Computed properties of Au3PS4 (I-42m)

This crystal was modelled from Cu3PS4 (I-42m) by replacing Cu by Au.

r2SCAN: meta-GGA DFT (our DFT code), gave the structure
PBEsol: plane-wave DFT (our DFT code), relaxed for itself
PET-OMAD-S: machine-learned potential, relaxed for itself
MS0: meta-GGA DFT (VASP), relaxed for itself

Computing times, on virtual CPUs of a shared AMD EPYC server
Method | k-points | One run
r2SCAN (our DFT code) | 9×9×9 | 2.1 min on 1 CPU
r2SCAN (GPAW) | 9×9×9 | not given
PBEsol (our DFT code) | 9×9×9 | 66 s on 1 CPU
r2SCAN+D4 (VASP) | 9×9×9 | not given
MS0 (VASP) | 9×9×9 | not given
HSE06 (our DFT code) | 9×9×9 | 1.8 min on 16 CPUs
PET-OMAD-S | n/a | under 1 s on 1 CPU
One run is the wall time to compute the 8-atom cell from scratch, at fixed geometry with those k-points, plus any analysis of its bands, orbitals and charges, which differs between methods.

A machine-learned potential finds that this structure, once disturbed, distorts and gains at least 107 meV per atom. The formation energy's elemental references include orthorhombic P and the S8 molecule. MS0 is the first meta-GGA “made simple”. The density of states is a broadened average over interpolated bands, and can be 20% or more from the value at the Fermi level itself.

data_Au3PS4
_symmetry_space_group_name_H-M 'I-42m'
_symmetry_Int_Tables_number 121
_cell_length_a 5.576
_cell_length_b 5.576
_cell_length_c 10.829
_cell_angle_alpha 90
_cell_angle_beta 90
_cell_angle_gamma 90
loop_
_atom_site_label
_atom_site_fract_x
_atom_site_fract_y
_atom_site_fract_z
P1 0 0 0.5
S1 0.2834 0.2834 0.1107
Au1 0 0 0
Au2 0 0.5 0.25

Method | Formation energy (eV/atom) | Volume per atom (Å³) | Density of states at E_F (states/eV per atom) | Highest phonon at Γ (cm⁻¹)
r2SCAN | 0.005 | 21.04 | 0.03 | n/a
PBEsol | 0.025 | 20.44 | 0.07 | 421
PET-OMAD-S | 0.031 | 20.41 | n/a | 427
MS0 | 0.142 | 20.70 | 0.04 | n/a

It has no band gap in r2SCAN, and the states at the Fermi level are mainly S p and Au d.

At 0 K, PBEsol finds it unstable, with imaginary vibration at the zone centre (down to 35i cm⁻¹).